Relaxed structures: SnSi11

Biaxial strain was applied to SnSi11 in the (0001) plane. Positive strain is tensile. The atoms and the rest of the lattice relaxed, so that the only stress is the imposed one.

SnSi11 (R3), +1.5% biaxial strain in the (0001) plane, relaxed in LDA:
{"group": "R3", "cell": {"a": 6.787, "c": 19.065}, "sites": [["Si", "3a", 0, 0, 0.1531], ["Si", "3a", 0, 0, 0.3517], ["Si", "3a", 0, 0, 0.4762], ["Si", "3a", 0, 0, 0.6899], ["Si", "3a", 0, 0, 0.8151], ["Si", "9b", 0.0054, 0.3377, 0.1873], ["Si", "9b", 0.0252, 0.3372, 0.3107], ["Sn", "3a", 0, 0, 0.0201]]}

SnSi11 (R3), +3% biaxial strain in the (0001) plane, relaxed in LDA:
{"group": "R3", "cell": {"a": 6.888, "c": 18.976}, "sites": [["Si", "3a", 0, 0, 0.1534], ["Si", "3a", 0, 0, 0.3514], ["Si", "3a", 0, 0, 0.4768], ["Si", "3a", 0, 0, 0.6893], ["Si", "3a", 0, 0, 0.8153], ["Si", "9b", 0.0051, 0.3371, 0.1869], ["Si", "9b", 0.0247, 0.3368, 0.3112], ["Sn", "3a", 0, 0, 0.0195]]}

SnSi11 (R3), +4.5% biaxial strain in the (0001) plane, relaxed in LDA:
{"group": "R3", "cell": {"a": 6.988, "c": 18.888}, "sites": [["Si", "3a", 0, 0, 0.1846], ["Si", "3a", 0, 0, 0.3114], ["Si", "3a", 0, 0, 0.5227], ["Si", "3a", 0, 0, 0.6488], ["Si", "3a", 0, 0, 0.8462], ["Si", "9b", 0.0018, 0.3302, 0.48], ["Si", "9b", 0.0031, 0.3576, 0.0217], ["Sn", "3a", 0, 0, 0.9811]]}

SnSi11 (R3), +4.5% biaxial strain in the (0001) plane, other dimensions held, relaxed in LDA:
{"group": "R3", "cell": {"a": 6.988, "c": 19.164}, "sites": [["Si", "3a", 0, 0, 0.185], ["Si", "3a", 0, 0, 0.3112], ["Si", "3a", 0, 0, 0.5229], ["Si", "3a", 0, 0, 0.6485], ["Si", "3a", 0, 0, 0.8467], ["Si", "9b", 0.0019, 0.3301, 0.4796], ["Si", "9b", 0.0031, 0.3575, 0.0221], ["Sn", "3a", 0, 0, 0.9806]]}
